Tetragonal Gd2NClI2 from first principles

Gd2NClI2 was derived from La2NClI2 (P-4m2; itself made from LaOF by substitution) by replacing La by Gd.

Method
The DFT code relaxed the cell in PBEsol, with the DFT code's soft PAW datasets, plane waves to 420 eV, Gaussian smearing of 0.1 eV. That geometry also served for the hybrid HSE06.

Computing times, on virtual CPUs of a shared Intel Xeon (Granite Rapids) server
Method | k-points | One run
PBEsol | 8×8×6 | 4.1 min on 2 CPUs
HSE06 | 5×5×3 | 4.5 min on 4 CPUs
One run is the wall time to compute the 6-atom cell from scratch, at fixed geometry with those k-points, plus any analysis of its bands, orbitals and charges, which differs between methods.

A machine-learned potential finds that this structure, once disturbed, distorts and gains at least 527 meV per atom. Spin-orbit coupling is left out of the properties listed below, though the crystal holds I. The formation energy's elemental references include the I2 molecule. PBEsol: Without U the 4f levels lie too near the Fermi level. HSE06: An open 4f shell can settle in one of several states, which need not be the lowest. Bulk Gd2NClI2 was computed with parallel spins. At its relaxed geometry under PBEsol, the lower of two antiparallel starts ends within 15 meV per magnetic atom, so the true order is left open.

Structure
data_Gd2NClI2
_symmetry_space_group_name_H-M 'P-4m2'
_symmetry_Int_Tables_number 115
_cell_length_a 4.79
_cell_length_b 4.79
_cell_length_c 6.752
_cell_angle_alpha 90
_cell_angle_beta 90
_cell_angle_gamma 90
loop_
_atom_site_label
_atom_site_fract_x
_atom_site_fract_y
_atom_site_fract_z
N1 0.5 0.5 0.5
Cl1 0 0 0.5
I1 0.5 0.5 0
I2 0 0 0
Gd1 0 0.5 0.3334

Properties
Band gap (eV): PBEsol gives 0.13, HSE06 gives 1.02
Formation energy (eV/atom): PBEsol gives −1.236
Spin moment per atom (μB): PBEsol gives 2.33, HSE06 gives 2.33
Volume per atom (Å³): PBEsol gives 25.82

The PBEsol gap is so narrow that the bands may be crossed or inverted.

Stability
At 0 K, the machine-learned potential SevenNet-l3i5 finds it unstable, with imaginary vibration at the zone centre (down to 181i cm⁻¹).